Relaxed structures: ZrAg

Hydrostatic pressure was applied to ZrAg. The atoms and the lattice relaxed at each pressure.

ZrAg (P4/nmm), relaxed in RPBE (VASP):
{"group": "P4/nmm", "origin": 2, "cell": {"a": 3.525, "c": 6.718}, "sites": [["Ag", "2c", 0.25, 0.25, 0.3846], ["Zr", "2c", 0.25, 0.25, 0.8584]]}

ZrAg (P4/nmm), relaxed in optB88-vdW (SIESTA):
{"group": "P4/nmm", "origin": 2, "cell": {"a": 3.486, "c": 6.64}, "sites": [["Ag", "2c", 0.25, 0.25, 0.3846], ["Zr", "2c", 0.25, 0.25, 0.8581]]}

ZrAg (P4/nmm), at 3 GPa, relaxed in PBEsol (our DFT code):
{"group": "P4/nmm", "origin": 2, "cell": {"a": 3.422, "c": 6.466}, "sites": [["Ag", "2c", 0.25, 0.25, 0.3866], ["Zr", "2c", 0.25, 0.25, 0.8559]]}

ZrAg (P4/nmm), at 3 GPa, relaxed in RPBE (VASP):
{"group": "P4/nmm", "origin": 2, "cell": {"a": 3.493, "c": 6.648}, "sites": [["Ag", "2c", 0.25, 0.25, 0.3849], ["Zr", "2c", 0.25, 0.25, 0.8581]]}

ZrAg (P4/nmm), at 3 GPa, relaxed in r2SCAN (our DFT code):
{"group": "P4/nmm", "origin": 2, "cell": {"a": 3.453, "c": 6.545}, "sites": [["Ag", "2c", 0.25, 0.25, 0.3872], ["Zr", "2c", 0.25, 0.25, 0.8561]]}

ZrAg (P4/nmm), at 3 GPa, relaxed in optB88-vdW (SIESTA):
{"group": "P4/nmm", "origin": 2, "cell": {"a": 3.454, "c": 6.593}, "sites": [["Ag", "2c", 0.25, 0.25, 0.3849], ["Zr", "2c", 0.25, 0.25, 0.8581]]}

ZrAg (P4/nmm), at 6 GPa, relaxed in PBEsol (our DFT code):
{"group": "P4/nmm", "origin": 2, "cell": {"a": 3.398, "c": 6.421}, "sites": [["Ag", "2c", 0.25, 0.25, 0.3866], ["Zr", "2c", 0.25, 0.25, 0.856]]}

ZrAg (P4/nmm), at 6 GPa, relaxed in RPBE (VASP):
{"group": "P4/nmm", "origin": 2, "cell": {"a": 3.464, "c": 6.588}, "sites": [["Ag", "2c", 0.25, 0.25, 0.3852], ["Zr", "2c", 0.25, 0.25, 0.8579]]}

ZrAg (P4/nmm), at 6 GPa, relaxed in r2SCAN (our DFT code):
{"group": "P4/nmm", "origin": 2, "cell": {"a": 3.428, "c": 6.495}, "sites": [["Ag", "2c", 0.25, 0.25, 0.3872], ["Zr", "2c", 0.25, 0.25, 0.8561]]}

ZrAg (P4/nmm), at 6 GPa, relaxed in optB88-vdW (SIESTA):
{"group": "P4/nmm", "origin": 2, "cell": {"a": 3.431, "c": 6.534}, "sites": [["Ag", "2c", 0.25, 0.25, 0.3849], ["Zr", "2c", 0.25, 0.25, 0.8581]]}

ZrAg (P4/nmm), at 9 GPa, relaxed in PBEsol (our DFT code):
{"group": "P4/nmm", "origin": 2, "cell": {"a": 3.375, "c": 6.38}, "sites": [["Ag", "2c", 0.25, 0.25, 0.3866], ["Zr", "2c", 0.25, 0.25, 0.8562]]}

ZrAg (P4/nmm), at 9 GPa, relaxed in RPBE (VASP):
{"group": "P4/nmm", "origin": 2, "cell": {"a": 3.438, "c": 6.535}, "sites": [["Ag", "2c", 0.25, 0.25, 0.3854], ["Zr", "2c", 0.25, 0.25, 0.8579]]}

ZrAg (P4/nmm), at 9 GPa, relaxed in r2SCAN (our DFT code):
{"group": "P4/nmm", "origin": 2, "cell": {"a": 3.405, "c": 6.45}, "sites": [["Ag", "2c", 0.25, 0.25, 0.3872], ["Zr", "2c", 0.25, 0.25, 0.8562]]}

ZrAg (P4/nmm), at 9 GPa, relaxed in optB88-vdW (SIESTA):
{"group": "P4/nmm", "origin": 2, "cell": {"a": 3.407, "c": 6.491}, "sites": [["Ag", "2c", 0.25, 0.25, 0.385], ["Zr", "2c", 0.25, 0.25, 0.8582]]}

ZrAg (P4/nmm), at 12 GPa, relaxed in PBEsol (our DFT code):
{"group": "P4/nmm", "origin": 2, "cell": {"a": 3.355, "c": 6.342}, "sites": [["Ag", "2c", 0.25, 0.25, 0.3865], ["Zr", "2c", 0.25, 0.25, 0.8564]]}

ZrAg (P4/nmm), at 12 GPa, relaxed in RPBE (VASP):
{"group": "P4/nmm", "origin": 2, "cell": {"a": 3.414, "c": 6.488}, "sites": [["Ag", "2c", 0.25, 0.25, 0.3855], ["Zr", "2c", 0.25, 0.25, 0.8579]]}

ZrAg (P4/nmm), at 12 GPa, relaxed in r2SCAN (our DFT code):
{"group": "P4/nmm", "origin": 2, "cell": {"a": 3.384, "c": 6.409}, "sites": [["Ag", "2c", 0.25, 0.25, 0.3872], ["Zr", "2c", 0.25, 0.25, 0.8563]]}

ZrAg (P4/nmm), at 12 GPa, relaxed in optB88-vdW (SIESTA):
{"group": "P4/nmm", "origin": 2, "cell": {"a": 3.384, "c": 6.456}, "sites": [["Ag", "2c", 0.25, 0.25, 0.3852], ["Zr", "2c", 0.25, 0.25, 0.8583]]}
